Relaxed structures: Ni8GeSi3

Hydrostatic pressure was applied to Ni8GeSi3. The atoms and the lattice relaxed at each pressure.

Ni8GeSi3 (Imm2), unstable to distortion according to a learned potential, relaxed in PBEsol (VASP):
{"group": "Imm2", "cell": {"a": 3.895, "b": 9.881, "c": 6.754}, "sites": [["Ge", "2b", 0, 0.5, 0.6651], ["Ni", "2a", 0, 0, 0.3398], ["Ni", "2b", 0, 0.5, 0.3277], ["Ni", "4d", 0, 0.1263, 0.9986], ["Ni", "4d", 0, 0.2445, 0.6664], ["Ni", "4d", 0, 0.3742, 0.0011], ["Si", "2a", 0, 0, 0.6686], ["Si", "4d", 0, 0.2498, 0.3333]]}

Ni8GeSi3 (Imm2), unstable to distortion according to a learned potential, relaxed in r2SCAN+rVV10 (VASP):
{"group": "Imm2", "cell": {"a": 3.89, "b": 9.879, "c": 6.744}, "sites": [["Ge", "2b", 0, 0.5, 0.6652], ["Ni", "2a", 0, 0, 0.3397], ["Ni", "2b", 0, 0.5, 0.3278], ["Ni", "4d", 0, 0.1263, 0.9987], ["Ni", "4d", 0, 0.2441, 0.6664], ["Ni", "4d", 0, 0.3742, 0.001], ["Si", "2a", 0, 0, 0.6685], ["Si", "4d", 0, 0.2498, 0.3332]]}

Ni8GeSi3 (Imm2), at 2 GPa, relaxed in PBEsol (VASP):
{"group": "Imm2", "cell": {"a": 3.885, "b": 9.844, "c": 6.736}, "sites": [["Ge", "2b", 0, 0.5, 0.6651], ["Ni", "2a", 0, 0, 0.3398], ["Ni", "2b", 0, 0.5, 0.3278], ["Ni", "4d", 0, 0.1262, 0.9986], ["Ni", "4d", 0, 0.2446, 0.6664], ["Ni", "4d", 0, 0.3742, 0.0011], ["Si", "2a", 0, 0, 0.6686], ["Si", "4d", 0, 0.2498, 0.3332]]}

Ni8GeSi3 (Imm2), at 4 GPa, relaxed in PBEsol (VASP):
{"group": "Imm2", "cell": {"a": 3.875, "b": 9.81, "c": 6.719}, "sites": [["Ge", "2b", 0, 0.5, 0.6652], ["Ni", "2a", 0, 0, 0.3397], ["Ni", "2b", 0, 0.5, 0.3278], ["Ni", "4d", 0, 0.1262, 0.9986], ["Ni", "4d", 0, 0.2447, 0.6664], ["Ni", "4d", 0, 0.3742, 0.0011], ["Si", "2a", 0, 0, 0.6686], ["Si", "4d", 0, 0.2498, 0.3332]]}

Ni8GeSi3 (Imm2), at 6 GPa, relaxed in PBEsol (VASP):
{"group": "Imm2", "cell": {"a": 3.866, "b": 9.776, "c": 6.702}, "sites": [["Ge", "2b", 0, 0.5, 0.6652], ["Ni", "2a", 0, 0, 0.3397], ["Ni", "2b", 0, 0.5, 0.3278], ["Ni", "4d", 0, 0.1262, 0.9986], ["Ni", "4d", 0, 0.2449, 0.6664], ["Ni", "4d", 0, 0.3742, 0.0011], ["Si", "2a", 0, 0, 0.6686], ["Si", "4d", 0, 0.2499, 0.3332]]}

Ni8GeSi3 (Imm2), at 8 GPa, relaxed in PBEsol (VASP):
{"group": "Imm2", "cell": {"a": 3.857, "b": 9.745, "c": 6.686}, "sites": [["Ge", "2b", 0, 0.5, 0.6652], ["Ni", "2a", 0, 0, 0.3397], ["Ni", "2b", 0, 0.5, 0.3278], ["Ni", "4d", 0, 0.1262, 0.9986], ["Ni", "4d", 0, 0.245, 0.6664], ["Ni", "4d", 0, 0.3742, 0.0011], ["Si", "2a", 0, 0, 0.6686], ["Si", "4d", 0, 0.2499, 0.3332]]}

Ni8GeSi3 (Imm2), at 8 GPa, relaxed in r2SCAN+rVV10 (VASP):
{"group": "Imm2", "cell": {"a": 3.852, "b": 9.743, "c": 6.679}, "sites": [["Ge", "2b", 0, 0.5, 0.6652], ["Ni", "2a", 0, 0, 0.3396], ["Ni", "2b", 0, 0.5, 0.3279], ["Ni", "4d", 0, 0.1262, 0.9987], ["Ni", "4d", 0, 0.2447, 0.6664], ["Ni", "4d", 0, 0.3742, 0.001], ["Si", "2a", 0, 0, 0.6685], ["Si", "4d", 0, 0.2498, 0.3332]]}
